Magnetic moments of Ho5Eu3Rh2Cd2 (F-43m)

The starting structure is that of Ho4RhCd (F-43m), with the Ho on one of its sites replaced by Eu.

VASP relaxed the atoms and the lattice in PBE+U, with PBE PAW potentials (Rh_pv, Cd, Eu, Ho_3), a 520 eV cutoff, Gaussian smearing of 0.1 eV, U = 6 eV on Eu f and 3×3×3 k-points along the computed cell's own vectors. The spins are collinear and spin–orbit coupling is left out, so no moment has an orbital part. An atom's moment is the part within a sphere round it, so the atoms' moments needn't add up to the cell's. In a test, a search of spin orders like the one below ended with antiparallel spins for three in four known antiferromagnets, and with parallel ones for seven in eight ferromagnets.

Computing times, on virtual CPUs of a shared Intel Xeon server
Method | k-points | Work | Runs | Total CPU time
PBE+U (VASP) | 3×3×3 | 1 cell of 24 atoms, relaxed | 4 | 25 h
A total includes any relaxation, mostly from another method's geometry, and further runs for band edges, spin states, other properties or references, whose cells and meshes can differ.

The 4f electrons of Ho are frozen in the core, as in Ho³⁺, so no computed moment includes theirs. By Hund's rules the free ion has 10 μB, from spin and orbit together, and a crystal's field can lower that. The PBE+U formation energy is against the pure elements, each relaxed by the same method, and has no fitted corrections. In a test on known compounds, such values lay typically 0.05 eV per atom from measured enthalpies, and over 0.18 in one case of ten. It doesn't show whether the crystal is stable against other compounds.

The crystal is cubic (F-43m). Its 24-atom cell in JSON:
{"lattice_angstrom": [[0.0, 6.9693, 6.9693], [6.9693, 0.0, 6.9693], [6.9693, 6.9693, 0.0]], "species": ["Rh", "Rh", "Rh", "Rh", "Cd", "Cd", "Cd", "Cd", "Eu", "Eu", "Eu", "Eu", "Eu", "Eu", "Ho", "Ho", "Ho", "Ho", "Ho", "Ho", "Ho", "Ho", "Ho", "Ho"], "fractional": [[0.104, 0.688, 0.104], [0.104, 0.104, 0.688], [0.104, 0.104, 0.104], [0.688, 0.104, 0.104], [0.6701, 0.9897, 0.6701], [0.6701, 0.6701, 0.6701], [0.9897, 0.6701, 0.6701], [0.6701, 0.6701, 0.9897], [0.0548, 0.0548, 0.4452], [0.0548, 0.4452, 0.0548], [0.4452, 0.0548, 0.0548], [0.4452, 0.0548, 0.4452], [0.0548, 0.4452, 0.4452], [0.4452, 0.4452, 0.0548], [0.316, 0.316, 0.684], [0.684, 0.684, 0.316], [0.907, 0.907, 0.2789], [0.2789, 0.907, 0.907], [0.907, 0.907, 0.907], [0.907, 0.2789, 0.907], [0.684, 0.316, 0.316], [0.316, 0.684, 0.316], [0.684, 0.316, 0.684], [0.316, 0.684, 0.684]]}

Spin moments in μB, without the 4f electrons of Ho, in the same order of atoms:
PBE+U: −0.07 −0.07 −0.07 −0.07 0.01 0.01 0.01 0.01 6.78 6.78 6.78 6.78 6.78 6.78 0.10 0.10 0.06 0.06 0.06 0.06 0.10 0.10 0.10 0.10

Property | Method and value
Net spin moment of the 24-atom cell, without the 4f electrons of Ho | PBE+U gives 44.97 μB
Formation energy | PBE+U gives −0.338 eV/atom
Volume | PBE+U gives 28.21 Å³ per atom

In PBE+U the state given has parallel spins, and no gap or one of under 0.1 eV. Its spins started with sizes of 7 μB on Eu. The crystal was first relaxed from a start with parallel spins, and two other patterns of signs were then tried at that geometry. The first state is the one given. The nearest other had antiparallel spins that don't cancel, with a net moment of 30.31 μB for this cell, and lay 9 meV per atom of Eu above it. So small a difference leaves the true order open. The relaxation kept the symmetry of the atoms and their starting spins. Any distortions of under 0.02 Å were then averaged out.